PtOTe (P3m1)

The starting structure is that of PtTe2 (P-3m1), with half of the Te replaced by O in one ordered arrangement.

The geometry is from rVV10 (our DFT code, 420 eV cutoff) under symmetry constraints. Values from LDA (VASP) follow a separate relaxation.

Computing times, on virtual CPUs of a shared Intel Xeon (Granite Rapids) server
Method | k-points | One run
rVV10 (our DFT code) | 12×12×9 | 44 s on 1 CPU
LDA (VASP) | 12×12×9 | not given
r2SCAN (VASP) | 12×12×9 | not given
HSE06+SOC (our DFT code) | 7×7×5 | 2 min on 4 CPUs
One run is the wall time to compute the 3-atom cell from scratch, at fixed geometry with those k-points, plus any analysis of its bands, orbitals and charges, which differs between methods.

A machine-learned potential finds that this structure, once disturbed, distorts and gains at least 69 meV per atom. The density of states is a broadened average over interpolated bands, and can be 20% or more from the value at the Fermi level itself. The orbitals' densities at the program's own Fermi level add up to more than the rVV10 density of states. Two such values in three are over 10% too low, and some by half. The geometry comes from the rVV10 functional, which tends to make lattice constants too large, by up to about 3%.

The crystal is trigonal, P3m1 (No. 156), with a = 3.712 Å, c = 4.368 Å. Its sites are O 1a (0, 0, 0.727); Te 1c (2/3, 1/3, 0.305); Pt 1b (1/3, 2/3, 0.967).

At 0 K, rVV10 finds no imaginary vibration at the zone centre.

Property | Method and value
Formation energy (eV/atom) | rVV10 gives −0.324, LDA gives −0.440
Volume per atom (Å³) | rVV10 gives 17.37, LDA gives 15.73
Bulk modulus (GPa) | rVV10 gives 98
Density of states at E_F (states/eV per atom) | rVV10 gives 0.11, LDA gives 0.09
Shear modulus (GPa) | rVV10 gives 16
Highest phonon at Γ (cm⁻¹) | rVV10 gives 285

It has no band gap in rVV10, and the states at the Fermi level are mainly Te p, O p and Pt d.